Relaxed structures: NiSi2

A uniaxial stress strained NiSi2 along [001]. Positive strain is tensile. The atoms and the rest of the lattice relaxed, so that the only stress is the imposed one.

NiSi2 (Fm-3m), -1.5% uniaxial strain along [001], relaxed in r2SCAN (VASP):
{"group": "I4/mmm", "cell": {"a": 3.828, "c": 5.3}, "sites": [["Ni", "2a", 0, 0, 0], ["Si", "4d", 0, 0.5, 0.25]]}

NiSi2 (Fm-3m), -1.5% uniaxial strain along [001], relaxed in LDA (CP2K):
{"group": "I4/mmm", "cell": {"a": 3.797, "c": 5.256}, "sites": [["Ni", "2a", 0, 0, 0], ["Si", "4d", 0, 0.5, 0.25]]}

NiSi2 (Fm-3m), +1.5% uniaxial strain along [001], relaxed in r2SCAN (VASP):
{"group": "I4/mmm", "cell": {"a": 3.782, "c": 5.462}, "sites": [["Ni", "2a", 0, 0, 0], ["Si", "4d", 0, 0.5, 0.25]]}

NiSi2 (Fm-3m), +1.5% uniaxial strain along [001], relaxed in PBEsol (VASP):
{"group": "I4/mmm", "cell": {"a": 3.787, "c": 5.47}, "sites": [["Ni", "2a", 0, 0, 0], ["Si", "4d", 0, 0.5, 0.25]]}

NiSi2 (Fm-3m), +1.5% uniaxial strain along [001], relaxed in LDA (CP2K):
{"group": "I4/mmm", "cell": {"a": 3.75, "c": 5.417}, "sites": [["Ni", "2a", 0, 0, 0], ["Si", "4d", 0, 0.5, 0.25]]}

NiSi2 (Fm-3m), +3% uniaxial strain along [001], relaxed in r2SCAN (VASP):
{"group": "I4/mmm", "cell": {"a": 3.76, "c": 5.543}, "sites": [["Ni", "2a", 0, 0, 0], ["Si", "4d", 0, 0.5, 0.25]]}

NiSi2 (Fm-3m), +3% uniaxial strain along [001], relaxed in PBEsol (VASP):
{"group": "I4/mmm", "cell": {"a": 3.766, "c": 5.551}, "sites": [["Ni", "2a", 0, 0, 0], ["Si", "4d", 0, 0.5, 0.25]]}

NiSi2 (Fm-3m), +3% uniaxial strain along [001], relaxed in LDA (GPAW):
{"group": "I4/mmm", "cell": {"a": 3.742, "c": 5.515}, "sites": [["Ni", "2a", 0, 0, 0], ["Si", "4d", 0, 0.5, 0.25]]}

NiSi2 (Fm-3m), +3% uniaxial strain along [001], other dimensions held, relaxed in r2SCAN (VASP):
{"group": "I4/mmm", "cell": {"a": 3.805, "c": 5.543}, "sites": [["Ni", "2a", 0, 0, 0], ["Si", "4d", 0, 0.5, 0.25]]}

NiSi2 (Fm-3m), +3% uniaxial strain along [001], other dimensions held, relaxed in PBEsol (VASP):
{"group": "I4/mmm", "cell": {"a": 3.811, "c": 5.551}, "sites": [["Ni", "2a", 0, 0, 0], ["Si", "4d", 0, 0.5, 0.25]]}

NiSi2 (Fm-3m), +3% uniaxial strain along [001], other dimensions held, relaxed in LDA (CP2K):
{"group": "I4/mmm", "cell": {"a": 3.773, "c": 5.497}, "sites": [["Ni", "2a", 0, 0, 0], ["Si", "4d", 0, 0.5, 0.25]]}
